Relaxed structures: O

Hydrostatic pressure was applied to O. The atoms and the lattice relaxed at each pressure.

O (R-3m), spin-polarized, unstable to distortion according to a learned potential, relaxed in LDA (GPAW) (doubtful: the pseudopotential, basis or grid may have caused an error):
{"group": "R-3m", "cell": {"a": 3.14, "c": 10.406}, "sites": [["O", "6c", 0, 0, 0.058]]}

O (R-3m), spin-polarized, unstable to distortion according to a learned potential, relaxed in optB88-vdW (SIESTA):
{"group": "R-3m", "cell": {"a": 3.013, "c": 10.575}, "sites": [["O", "6c", 0, 0, 0.0588]]}

O (R-3m), at 0.5 GPa, spin-polarized, relaxed in HSE06+D3 (VASP) (doubtful: the pseudopotential, basis or grid may have caused an error):
{"group": "R-3m", "cell": {"a": 3.319, "c": 10.978}, "sites": [["O", "6c", 0, 0, 0.0551]]}

O (R-3m), at 0.5 GPa, spin-polarized, relaxed in rev-vdW-DF2 (VASP) (doubtful: the pseudopotential, basis or grid may have caused an error):
{"group": "R-3m", "cell": {"a": 3.26, "c": 10.847}, "sites": [["O", "6c", 0, 0, 0.0569]]}

O (R-3m), at 0.5 GPa, spin-polarized, relaxed in r2SCAN+D3(BJ) (VASP) (doubtful: the pseudopotential, basis or grid may have caused an error):
{"group": "R-3m", "cell": {"a": 3.202, "c": 10.752}, "sites": [["O", "6c", 0, 0, 0.0569]]}

O (R-3m), at 0.5 GPa, spin-polarized, relaxed in LDA (GPAW) (doubtful: the pseudopotential, basis or grid may have caused an error):
{"group": "R-3m", "cell": {"a": 3.08, "c": 10.297}, "sites": [["O", "6c", 0, 0, 0.0586]]}

O (R-3m), at 0.5 GPa, spin-polarized, relaxed in optB88-vdW (SIESTA):
{"group": "R-3m", "cell": {"a": 2.989, "c": 10.512}, "sites": [["O", "6c", 0, 0, 0.0591]]}

O (R-3m), at 1 GPa, spin-polarized, relaxed in HSE06+D3 (VASP) (doubtful: the pseudopotential, basis or grid may have caused an error):
{"group": "R-3m", "cell": {"a": 3.256, "c": 10.784}, "sites": [["O", "6c", 0, 0, 0.0561]]}

O (R-3m), at 1 GPa, spin-polarized, relaxed in rev-vdW-DF2 (VASP) (doubtful: the pseudopotential, basis or grid may have caused an error):
{"group": "R-3m", "cell": {"a": 3.187, "c": 10.705}, "sites": [["O", "6c", 0, 0, 0.0577]]}

O (R-3m), at 1 GPa, spin-polarized, relaxed in r2SCAN+D3(BJ) (VASP) (doubtful: the pseudopotential, basis or grid may have caused an error):
{"group": "R-3m", "cell": {"a": 3.139, "c": 10.627}, "sites": [["O", "6c", 0, 0, 0.0575]]}

O (R-3m), at 1 GPa, spin-polarized, relaxed in LDA (GPAW) (doubtful: the pseudopotential, basis or grid may have caused an error):
{"group": "R-3m", "cell": {"a": 3.036, "c": 10.209}, "sites": [["O", "6c", 0, 0, 0.0591]]}

O (R-3m), at 1 GPa, spin-polarized, relaxed in optB88-vdW (SIESTA):
{"group": "R-3m", "cell": {"a": 2.969, "c": 10.442}, "sites": [["O", "6c", 0, 0, 0.0595]]}

O (R-3m), at 1.5 GPa, spin-polarized, relaxed in HSE06+D3 (VASP) (doubtful: the pseudopotential, basis or grid may have caused an error):
{"group": "R-3m", "cell": {"a": 3.201, "c": 10.647}, "sites": [["O", "6c", 0, 0, 0.0568]]}

O (R-3m), at 1.5 GPa, spin-polarized, relaxed in LDA (GPAW) (doubtful: the pseudopotential, basis or grid may have caused an error):
{"group": "R-3m", "cell": {"a": 3.0, "c": 10.143}, "sites": [["O", "6c", 0, 0, 0.0594]]}

O (R-3m), at 1.5 GPa, spin-polarized, relaxed in optB88-vdW (SIESTA):
{"group": "R-3m", "cell": {"a": 2.95, "c": 10.379}, "sites": [["O", "6c", 0, 0, 0.0598]]}
